Relaxed structures from a DFT study of Rh on Zr's site in ZrO2 (P42/nmc)

They can include metastable forms and reference structures, such as a clean host or a free molecule. Learned potentials proposed many of the starting structures, and made any amorphous part.

A periodic cell (O40RhZr19, charge -3), relaxed in DD-RSH-CAM:
60
Lattice="3.6008 7.2017 -5.2272 3.6008 7.2017 5.2272 7.2017 -3.6008 -5.2272" pbc="T T T"
O 9.879 2.55 -8.182
O 8.185 4.573 -7.545
Zr 10.003 4.528 -6.608
Zr 6.398 4.509 -6.468
O 6.507 2.657 -5.626
O 9.693 2.76 -5.627
O 9.812 6.326 -5.61
O 13.55 9.815 -5.556
O 6.329 6.372 -5.487
O 8.103 8.166 -5.07
O 8.218 0.858 -4.861
O 4.674 4.467 -4.919
O 7.981 4.558 -4.862
O 11.451 8.126 -4.868
Zr 8.139 -1.002 -3.967
Zr 8.104 2.709 -3.951
Zr 8.076 6.418 -3.968
Zr 4.393 2.726 -3.864
Zr 4.53 6.314 -3.913
Zr 11.7 6.302 -3.902
Zr 8.084 9.906 -3.917
Zr 11.705 9.909 -3.932
O 6.347 -0.722 -2.964
O 6.243 2.699 -2.976
O 9.966 2.721 -2.977
O 6.318 6.091 -2.955
O 9.865 6.136 -2.964
O 6.295 10.131 -2.955
O 9.93 10.079 -2.955
O 2.645 2.776 -2.776
O 4.363 8.076 -2.591
O 8.254 8.144 -2.593
O 4.463 0.942 -2.395
O 4.45 4.462 -2.295
O 11.626 8.05 -2.314
O 8.162 11.767 -2.296
O 8.109 1.096 -2.235
O 8.101 4.322 -2.239
Zr 6.266 4.54 -1.407
Zr 9.809 8.088 -1.376
Zr 6.347 11.681 -1.408
Zr 2.706 0.908 -1.336
Zr 6.299 0.962 -1.331
Zr 9.91 4.454 -1.333
Zr 2.613 4.51 -1.241
O 9.982 6.29 -0.379
O 2.675 2.647 -0.26
O 6.249 2.803 -0.329
O 6.373 6.112 -0.095
Rh 6.302 8.112 -0.065
O 6.229 10.111 -0.095
O 0.898 0.852 0.158
O 4.282 8.078 0.23
O 8.321 8.143 0.231
O 4.327 4.554 0.31
O 8.342 4.49 0.352
Zr 8.115 6.314 1.322
Zr 4.618 6.293 1.366
O 6.366 6.247 2.451
O 4.548 8.078 2.832

A periodic cell (O40RhZr19, charge -4, net moment 1 μB), relaxed in DD-RSH-CAM:
60
Lattice="3.6008 7.2017 -5.2272 3.6008 7.2017 5.2272 7.2017 -3.6008 -5.2272" pbc="T T T"
O 9.771 2.575 -8.084
O 8.128 4.599 -7.509
Zr 10.004 4.538 -6.546
Zr 6.39 4.403 -6.413
O 6.537 6.3 -5.638
O 9.695 6.322 -5.613
O 6.505 2.613 -5.481
O 9.878 2.743 -5.543
O 13.479 9.758 -5.451
O 4.696 4.504 -4.993
O 8.07 8.251 -5.024
O 8.044 4.458 -4.819
O 8.248 0.879 -4.745
O 11.175 8.127 -4.679
Zr 8.061 6.389 -4.052
Zr 8.09 -1.089 -4.045
Zr 4.408 2.684 -4.007
Zr 11.671 9.925 -3.951
Zr 8.064 2.677 -3.796
Zr 4.386 6.259 -3.835
Zr 11.665 6.276 -3.837
Zr 8.149 9.941 -3.845
O 6.268 6.029 -3.056
O 9.795 6.053 -2.952
O 6.258 10.177 -3.034
O 6.382 -0.773 -2.947
O 2.706 2.529 -2.89
O 6.179 2.711 -2.914
O 9.98 2.698 -2.908
O 9.948 9.95 -2.807
O 4.351 8.031 -2.57
O 8.236 7.973 -2.584
O 4.346 4.492 -2.353
O 8.293 11.848 -2.417
O 4.533 0.88 -2.336
O 8.057 4.253 -2.156
O 11.64 7.904 -2.195
O 8.112 1.175 -2.075
Zr 6.472 11.708 -1.453
Zr 2.719 0.88 -1.395
Zr 6.18 4.583 -1.422
Zr 6.288 1.004 -1.253
Zr 9.897 4.42 -1.331
Zr 9.79 8.073 -1.317
Zr 2.593 4.504 -1.171
Rh 7.055 9.027 -1.238
O 10.111 6.257 -0.377
O 2.523 2.63 -0.341
O 6.272 2.885 -0.227
O 6.311 6.054 -0.136
O 6.041 10.356 -0.004
O 0.924 0.707 0.163
O 4.285 4.473 0.277
O 8.347 8.028 0.344
O 4.312 8.158 0.282
O 8.426 4.512 0.405
Zr 4.576 6.347 1.208
Zr 8.105 6.296 1.37
O 6.321 6.519 2.268
O 4.49 8.101 2.86

A periodic cell (O40RhZr19, charge -5), relaxed in DD-RSH-CAM:
60
Lattice="3.6008 7.2017 -5.2272 3.6008 7.2017 5.2272 7.2017 -3.6008 -5.2272" pbc="T T T"
O 9.807 2.67 -8.08
O 8.159 4.652 -7.409
Zr 10.099 4.595 -6.619
Zr 6.389 4.485 -6.401
O 6.51 6.338 -5.57
O 9.711 6.34 -5.6
O 9.84 2.8 -5.541
O 13.446 9.717 -5.469
O 6.46 2.727 -5.374
O 4.68 4.548 -5.022
O 7.984 8.326 -4.941
O 8.081 0.939 -4.836
O 7.963 4.501 -4.728
O 11.215 8.103 -4.703
Zr 4.411 2.667 -4.179
Zr 8.088 -1.082 -4.142
Zr 8.06 6.424 -4.022
Zr 11.653 6.235 -3.872
Zr 11.694 9.891 -3.944
Zr 7.983 2.718 -3.754
Zr 4.424 6.271 -3.845
Zr 8.175 9.973 -3.7
O 2.742 2.343 -3.055
O 9.789 5.895 -3.037
O 6.283 6.007 -3.005
O 6.439 -0.925 -2.947
O 9.929 2.688 -2.939
O 6.086 2.682 -2.831
O 10.022 10 -2.719
O 4.483 8.032 -2.599
O 8.338 7.951 -2.497
O 8.273 11.88 -2.457
O 4.289 4.529 -2.37
O 11.668 7.929 -2.267
O 4.555 0.672 -2.194
O 8.049 1.174 -2.105
O 8 4.179 -2.067
Zr 6.429 11.678 -1.537
Zr 2.703 0.883 -1.409
Zr 6.104 4.575 -1.379
Zr 9.882 4.392 -1.347
Rh 7.154 9.081 -1.302
Zr 6.272 1.059 -1.202
Zr 2.578 4.599 -1.179
Zr 9.86 8.168 -1.159
O 2.379 2.678 -0.531
O 10.166 6.225 -0.477
O 6.3 2.89 -0.14
O 6.308 6.058 -0.107
O 6.049 10.29 -0.124
O 0.906 0.683 0.117
O 4.285 4.467 0.237
O 4.35 8.144 0.229
O 8.467 4.498 0.468
O 8.604 7.933 0.543
Zr 4.572 6.348 1.215
Zr 8.117 6.251 1.464
O 2.587 3.156 1.968
O 6.304 6.435 2.325
O 4.479 8.019 2.812

A periodic cell (O40RhZr19, charge +2, net moment 3 μB), relaxed in DD-RSH-CAM:
60
Lattice="3.6008 7.2017 -5.2272 3.6008 7.2017 5.2272 7.2017 -3.6008 -5.2272" pbc="T T T"
O 9.97 2.913 -8.16
O 10.004 6.042 -8.062
O 7.983 4.452 -7.624
Zr 9.754 4.441 -6.605
Zr 6.211 4.521 -6.536
O 6.078 2.666 -5.558
O 10.125 2.733 -5.556
O 6.313 6.317 -5.536
O 13.438 9.912 -5.549
O 9.988 6.153 -5.414
O 8.104 1.004 -5.073
O 8.1 4.394 -5.075
O 4.486 4.584 -5.073
O 11.669 8.08 -4.958
O 8.156 8.055 -4.793
Zr 8.106 -0.763 -3.994
Zr 4.48 2.843 -3.979
Zr 8.102 6.161 -3.999
Zr 4.563 6.28 -3.966
Zr 8.044 9.92 -3.968
Zr 11.704 9.903 -3.995
Zr 8.104 2.699 -3.846
Zr 11.682 6.36 -3.809
O 9.93 2.572 -2.961
O 6.279 2.831 -2.963
O 6.357 6.038 -3.017
O 6.252 10.171 -3.018
O 2.744 2.678 -2.868
O 9.838 9.692 -2.933
O 9.799 6.567 -2.836
O 4.464 4.522 -2.456
O 8.144 11.683 -2.457
O 7.984 0.945 -2.396
O 8.226 4.457 -2.399
O 11.825 8.153 -2.396
O 4.594 0.72 -2.194
O 4.894 8.045 -1.936
O 7.71 8.172 -1.942
Zr 2.703 0.9 -1.374
Zr 6.337 4.478 -1.441
Zr 10.054 8.161 -1.376
Zr 6.273 11.727 -1.441
Zr 2.795 4.478 -1.308
Zr 6.329 0.826 -1.151
Zr 9.877 4.575 -1.15
Rh 6.293 8.104 -0.713
O 2.693 2.682 -0.307
O 6.367 2.691 -0.322
O 6.255 6.187 -0.316
O 6.341 10.018 -0.311
O 9.818 6.448 -0.186
O 4.516 4.416 0.154
O 8.131 4.526 0.266
O 0.849 0.945 0.441
O 4.88 8.109 0.572
O 7.72 8.094 0.565
Zr 4.525 6.155 1.247
Zr 8.126 6.248 1.417
O 6.261 6.328 2.358
O 4.412 8.29 3.041

A periodic cell (O40RhZr19, charge +7), relaxed in DD-RSH-CAM:
60
Lattice="3.6008 7.2017 -5.2272 3.6008 7.2017 5.2272 7.2017 -3.6008 -5.2272" pbc="T T T"
O 9.889 2.815 -8.034
O 9.911 6.105 -7.95
O 7.949 4.347 -7.639
Zr 6.222 4.306 -6.594
Zr 9.733 4.422 -6.6
O 6.177 6.224 -5.615
O 10.188 2.743 -5.422
O 13.377 9.987 -5.419
O 6.358 2.76 -5.296
O 10.108 6.185 -5.303
O 8.254 4.438 -5.079
O 8.166 0.944 -4.99
O 8.118 7.994 -4.985
O 11.848 8.086 -5.021
O 6.311 6.107 -4.205
Zr 4.232 6.209 -4.078
Zr 8.432 6.158 -3.98
Zr 8.082 9.868 -3.989
Zr 8.149 -0.909 -3.888
Zr 8.155 2.71 -3.881
Zr 11.631 9.952 -3.896
Zr 4.674 2.728 -3.825
Zr 11.722 6.605 -3.683
O 9.896 2.592 -2.772
O 2.817 2.705 -2.829
O 6.417 2.771 -2.721
O 9.732 9.664 -2.702
O 6.399 9.856 -2.702
O 9.913 6.578 -2.631
O 4.633 4.648 -2.462
O 8.138 11.707 -2.51
O 8.075 0.798 -2.411
O 4.672 0.922 -2.39
O 8.107 4.683 -2.405
O 7.546 7.656 -2.331
O 11.841 8.212 -2.338
O 4.754 7.949 -2.219
Zr 6.273 11.803 -1.417
Zr 2.905 0.986 -1.345
Zr 6.355 4.314 -1.264
Zr 2.882 4.573 -1.29
Rh 6.294 8.127 -1.302
Zr 6.433 0.76 -1.214
Zr 9.778 4.647 -1.09
Zr 10.098 8.149 -1.112
O 6.095 6.576 -0.374
O 5.844 9.379 -0.265
O 2.762 2.72 -0.185
O 6.399 2.593 -0.14
O 9.915 6.385 -0.038
O 4.668 4.405 0.146
O 7.803 11.532 0.109
O 7.968 4.631 0.229
O 8.098 8.212 0.158
O 0.804 0.906 0.343
Zr 4.51 6.088 1.365
Zr 8.141 6.45 1.359
O 4.312 8.153 1.675
O 6.329 6.454 2.35
O 4.464 8.198 3.083

A periodic cell (O40RhZr19, charge +7, net moment 4 μB), relaxed in DD-RSH-CAM:
60
Lattice="3.6008 7.2017 -5.2272 3.6008 7.2017 5.2272 7.2017 -3.6008 -5.2272" pbc="T T T"
O 9.845 2.787 -7.986
O 10.051 6.089 -7.838
O 8.02 4.492 -7.668
Zr 6.28 4.335 -6.584
Zr 9.767 4.435 -6.535
Zr 10.054 7.93 -6.421
O 6.072 6.261 -5.618
O 10.33 2.793 -5.442
O 13.365 10.016 -5.42
O 6.333 2.737 -5.349
O 6.239 -0.666 -5.188
O 10.067 6.206 -5.209
O 8.223 4.45 -5.109
O 8.123 7.977 -5.126
O 11.885 8.044 -5.051
O 8.302 1.03 -5.038
O 6.298 6.108 -4.222
Zr 8.171 -0.731 -3.982
Zr 4.219 6.24 -4.044
Zr 8.044 9.738 -3.957
Zr 8.114 2.73 -3.874
Zr 4.653 2.764 -3.861
Zr 8.413 6.194 -3.89
Zr 11.652 9.905 -3.908
Zr 4.66 -0.91 -3.7
Zr 11.739 6.57 -3.661
O 9.884 2.589 -2.814
O 2.827 2.678 -2.789
O 6.384 2.806 -2.764
O 9.797 9.81 -2.767
O 6.363 9.864 -2.592
O 4.737 0.881 -2.49
O 8.062 0.87 -2.462
O 9.991 6.404 -2.549
O 7.959 7.855 -2.508
O 4.612 4.653 -2.437
O 8.099 4.671 -2.394
O 11.757 8.204 -2.378
O 8.142 11.74 -2.421
O 4.868 7.657 -2.318
Zr 2.979 0.979 -1.413
Rh 6.417 8.195 -1.368
Zr 6.275 11.884 -1.408
Zr 6.33 4.27 -1.27
Zr 2.82 4.598 -1.26
Zr 9.788 8.17 -1.291
Zr 9.774 4.729 -1.04
O 6.163 6.482 -0.592
O 6.429 2.546 -0.154
O 5.406 9.036 -0.177
O 2.731 2.668 -0.131
O 7.943 8.371 -0.021
O 4.645 4.348 0.187
O 7.963 4.655 0.224
O 7.729 11.536 0.157
O 0.635 0.998 0.51
Zr 4.513 6.046 1.406
O 4.352 8.107 1.802
O 6.372 6.457 2.296
O 4.492 8.083 3.211

A periodic cell (O40RhZr19, charge +6, net moment 3 μB), relaxed in DD-RSH-CAM:
60
Lattice="3.6008 7.2017 -5.2272 3.6008 7.2017 5.2272 7.2017 -3.6008 -5.2272" pbc="T T T"
O 9.866 2.84 -8.024
O 9.907 6.144 -7.943
O 7.961 4.423 -7.652
Zr 6.25 4.262 -6.559
Zr 9.78 4.444 -6.599
O 6.228 6.209 -5.721
O 10.205 2.753 -5.416
O 13.404 9.996 -5.381
O 6.344 2.692 -5.319
O 10.092 6.202 -5.322
O 6.367 -0.865 -5.249
O 8.252 4.402 -5.081
O 8.207 0.927 -4.971
O 8.129 8.003 -4.95
O 11.741 8.202 -4.984
O 6.327 6.064 -4.31
Zr 8.444 6.149 -3.978
Zr 4.253 6.261 -4.037
Zr 8.139 9.889 -4.009
Zr 4.618 2.645 -3.888
Zr 11.642 9.984 -3.895
Zr 8.17 -0.979 -3.831
Zr 8.16 2.701 -3.848
Zr 11.802 6.599 -3.768
O 2.845 2.702 -2.775
O 9.864 2.543 -2.737
O 6.372 2.759 -2.748
O 9.784 9.65 -2.717
O 6.487 9.795 -2.694
O 9.939 6.553 -2.628
O 8.089 0.742 -2.374
O 4.65 0.906 -2.369
O 8.136 4.607 -2.421
O 4.651 4.762 -2.401
O 7.337 7.265 -2.386
O 8.152 11.681 -2.436
O 4.653 8.111 -2.303
O 11.879 8.181 -2.335
Zr 2.877 1.021 -1.315
Zr 6.346 4.32 -1.298
Zr 2.889 4.585 -1.259
Rh 6.292 8.259 -1.346
Zr 6.273 11.662 -1.297
Zr 6.426 0.782 -1.214
Zr 9.79 4.618 -1.122
Zr 10.175 8.082 -1.123
O 5.834 6.702 -0.337
O 5.827 9.736 -0.252
O 6.342 2.637 -0.167
O 2.806 2.738 -0.168
O 8.082 8.15 0.136
O 4.669 4.438 0.183
O 7.939 4.669 0.196
O 7.853 11.562 0.191
O 0.92 0.901 0.259
Zr 4.473 6.092 1.436
Zr 8.193 6.41 1.413
O 4.237 8.162 1.635
O 6.332 6.486 2.226
O 4.451 8.149 3.043

A periodic cell (O40RhZr19, charge +4, atomic moments summing to 2.8 μB), relaxed in r2SCAN:
60
Lattice="3.6008 7.2017 -5.2272 3.6008 7.2017 5.2272 7.2017 -3.6008 -5.2272" pbc="T T T"
O 9.854 2.833 -8.039
O 9.993 6.063 -8.023
O 7.989 4.444 -7.64
Zr 6.2 4.371 -6.618
Zr 9.762 4.443 -6.569
O 6.254 6.284 -5.576
O 13.449 9.927 -5.487
O 6.218 2.667 -5.445
O 10.062 2.724 -5.443
O 10.022 6.198 -5.385
O 8.104 0.973 -5.079
O 4.397 4.483 -5.101
O 8.156 4.462 -5.087
O 11.773 8.061 -5.021
O 8.134 8.052 -4.947
O 6.303 6.219 -4.127
Zr 8.1 -0.796 -3.994
Zr 4.572 2.771 -3.961
Zr 8.387 6.238 -3.97
Zr 4.23 6.284 -4.047
Zr 7.992 9.901 -3.971
Zr 8.087 2.715 -3.92
Zr 11.805 6.317 -3.885
Zr 11.619 9.857 -3.944
O 6.247 10.142 -2.994
O 2.814 2.719 -2.879
O 9.858 2.742 -2.846
O 6.306 2.799 -2.845
O 10 6.443 -2.777
O 9.785 9.756 -2.832
O 4.586 4.705 -2.452
O 8.093 11.726 -2.461
O 7.998 0.949 -2.447
O 8.067 4.697 -2.418
O 11.801 8.159 -2.405
O 4.612 0.815 -2.347
O 4.919 7.869 -2.169
O 7.812 7.945 -2.2
Zr 2.755 0.986 -1.425
Zr 6.243 11.718 -1.431
Zr 6.328 4.325 -1.292
Zr 2.811 4.561 -1.323
Zr 10.017 8.105 -1.343
Zr 6.336 0.805 -1.247
Zr 9.885 4.576 -1.246
Rh 6.34 8.032 -0.972
O 6.383 6.221 -0.411
O 6.283 9.886 -0.407
O 2.724 2.72 -0.315
O 6.356 2.606 -0.219
O 9.795 6.398 -0.178
O 4.58 4.463 0.181
O 8.075 4.473 0.234
O 0.8 0.956 0.321
O 4.851 8.07 0.408
O 7.831 8.106 0.391
Zr 4.473 6.245 1.347
Zr 8.127 6.239 1.363
O 6.294 6.332 2.375
O 4.482 8.177 2.921

A periodic cell (O40RhZr19, charge +4, atomic moments summing to 2.8 μB), relaxed in r2SCAN:
60
Lattice="3.6008 7.2017 -5.2272 3.6008 7.2017 5.2272 7.2017 -3.6008 -5.2272" pbc="T T T"
O 9.856 2.842 -8.034
O 10.005 6.05 -8.016
O 7.98 4.455 -7.638
Zr 6.188 4.375 -6.618
Zr 9.735 4.447 -6.56
O 6.252 6.284 -5.577
O 13.458 9.922 -5.484
O 6.221 2.669 -5.447
O 10.053 2.731 -5.442
O 10.008 6.199 -5.379
O 8.104 0.979 -5.085
O 4.403 4.487 -5.105
O 8.154 4.47 -5.081
O 8.13 8.058 -4.951
O 11.776 8.062 -5.021
O 6.3 6.219 -4.132
Zr 8.095 -0.786 -4.003
Zr 4.57 2.782 -3.964
Zr 4.231 6.285 -4.045
Zr 8.382 6.254 -3.959
Zr 7.982 9.904 -3.971
Zr 8.087 2.721 -3.922
Zr 11.799 6.311 -3.892
Zr 11.616 9.852 -3.937
O 6.236 10.124 -2.996
O 2.806 2.715 -2.879
O 9.856 2.74 -2.838
O 6.305 2.802 -2.843
O 10.005 6.432 -2.772
O 9.781 9.766 -2.835
O 7.996 0.949 -2.45
O 4.581 4.696 -2.456
O 8.08 11.723 -2.466
O 8.067 4.705 -2.415
O 11.793 8.162 -2.408
O 4.61 0.802 -2.35
O 4.979 7.808 -2.166
O 7.833 7.931 -2.202
Zr 2.759 0.988 -1.42
Zr 9.99 8.109 -1.351
Zr 6.232 11.712 -1.426
Zr 6.324 4.336 -1.293
Zr 2.803 4.573 -1.326
Zr 6.331 0.804 -1.245
Zr 9.884 4.576 -1.243
Rh 6.371 8.027 -0.952
O 6.423 6.221 -0.391
O 6.289 9.881 -0.409
O 2.724 2.731 -0.32
O 6.363 2.611 -0.223
O 9.801 6.403 -0.177
O 4.582 4.469 0.181
O 8.086 4.463 0.236
O 0.799 0.957 0.324
O 4.846 8.069 0.382
O 7.849 8.113 0.388
Zr 4.466 6.253 1.344
Zr 8.12 6.235 1.353
O 6.287 6.328 2.376
O 4.488 8.17 2.913

A periodic cell (O40RhZr19, charge +2, atomic moments summing to 1 μB), relaxed in r2SCAN:
60
Lattice="3.6008 7.2017 -5.2272 3.6008 7.2017 5.2272 7.2017 -3.6008 -5.2272" pbc="T T T"
O 9.994 2.933 -8.09
O 7.963 4.462 -7.661
Zr 6.161 4.492 -6.636
Zr 9.607 4.534 -6.506
O 6.227 6.244 -5.562
O 6.357 2.789 -5.521
O 9.846 6.354 -5.457
O 13.524 9.863 -5.497
O 9.9 2.703 -5.446
O 4.419 4.413 -5.074
O 8.061 0.968 -5.023
O 8.113 4.548 -4.996
O 7.996 8.121 -4.979
O 11.813 8.056 -5
Zr 4.478 6.191 -4.067
Zr 8.035 -0.809 -4.04
Zr 4.523 2.622 -3.975
Zr 8.086 9.892 -3.957
Zr 8.043 2.742 -3.948
Zr 8.136 6.351 -3.916
Zr 11.725 9.924 -3.929
Zr 11.73 6.397 -3.809
O 6.368 -1.161 -2.87
O 2.753 2.687 -2.862
O 9.926 6.427 -2.871
O 6.22 6.544 -2.946
O 6.189 9.695 -2.877
O 9.879 9.846 -2.922
O 6.298 2.717 -2.848
O 9.813 2.724 -2.835
O 7.961 11.631 -2.465
O 8.062 0.823 -2.414
O 4.544 4.588 -2.445
O 8.074 4.627 -2.415
O 11.818 8.178 -2.405
O 4.49 0.772 -2.337
O 8.141 8.125 -2.33
Rh 6.37 8.079 -1.598
Zr 2.675 0.922 -1.27
Zr 6.281 0.903 -1.331
Zr 6.323 4.537 -1.303
Zr 9.857 4.458 -1.31
Zr 2.798 4.568 -1.342
Zr 9.958 8.126 -1.279
Zr 6.216 11.545 -1.281
O 4.553 8.091 -1.046
O 6.561 6.467 -0.404
O 6.325 2.67 -0.27
O 2.71 2.795 -0.267
O 10.031 6.244 -0.322
O 6.457 9.681 -0.315
O 4.614 4.543 0.188
O 8.101 4.487 0.204
O 0.983 0.892 0.366
O 4.44 8.113 0.377
O 8.547 8.069 0.393
Zr 8.066 6.302 1.269
Zr 4.371 6.217 1.38
O 6.222 6.242 2.255
O 4.47 8.113 2.868

A periodic cell (O40RhZr19, charge -4, atomic moments summing to 1 μB), relaxed in r2SCAN:
60
Lattice="3.6008 7.2017 -5.2272 3.6008 7.2017 5.2272 7.2017 -3.6008 -5.2272" pbc="T T T"
O 9.866 2.685 -8.009
O 8.168 4.681 -7.436
Zr 10.037 4.534 -6.563
Zr 6.409 4.498 -6.407
O 9.703 6.339 -5.577
O 6.324 2.656 -5.508
O 9.713 2.802 -5.451
O 6.453 6.372 -5.54
O 13.522 9.717 -5.427
O 8.085 8.299 -5.086
O 4.69 4.518 -4.988
O 8.149 0.949 -4.84
O 7.947 4.528 -4.752
O 11.394 8.093 -4.847
Zr 8.152 -0.981 -4.055
Zr 4.423 2.642 -4.029
Zr 8.112 6.497 -4.039
Zr 4.459 6.266 -3.851
Zr 11.701 6.311 -3.863
Zr 11.732 9.879 -3.936
Zr 8.133 2.728 -3.798
Zr 8.213 9.95 -3.837
O 6.358 6.024 -3.023
O 6.335 10.187 -3.049
O 6.423 -0.679 -2.913
O 2.683 2.5 -2.945
O 6.215 2.699 -2.883
O 10.019 2.698 -2.891
O 9.811 6.183 -2.908
O 10.017 9.994 -2.815
O 4.435 8.235 -2.591
O 8.196 8.168 -2.563
O 4.301 4.367 -2.459
O 4.517 0.894 -2.385
O 8.261 11.723 -2.385
O 11.679 8.013 -2.306
O 8.15 1.147 -2.17
O 8.081 4.226 -2.078
Zr 6.109 4.486 -1.45
Zr 2.682 0.919 -1.39
Zr 6.434 11.624 -1.414
Zr 6.312 0.981 -1.327
Zr 9.916 4.398 -1.262
Zr 9.791 8.067 -1.327
Zr 2.609 4.615 -1.195
Rh 5.558 7.161 -1.246
O 2.478 2.709 -0.404
O 10.1 6.288 -0.359
O 6.344 2.853 -0.187
O 6.282 10.102 -0.151
O 6.558 5.863 0.002
O 0.925 0.761 0.178
O 4.311 4.491 0.199
O 8.258 8.033 0.25
O 4.288 8.184 0.318
O 8.623 4.478 0.538
Zr 4.598 6.315 1.224
Zr 8.149 6.322 1.397
O 6.304 6.45 2.363
O 4.472 8.124 2.861
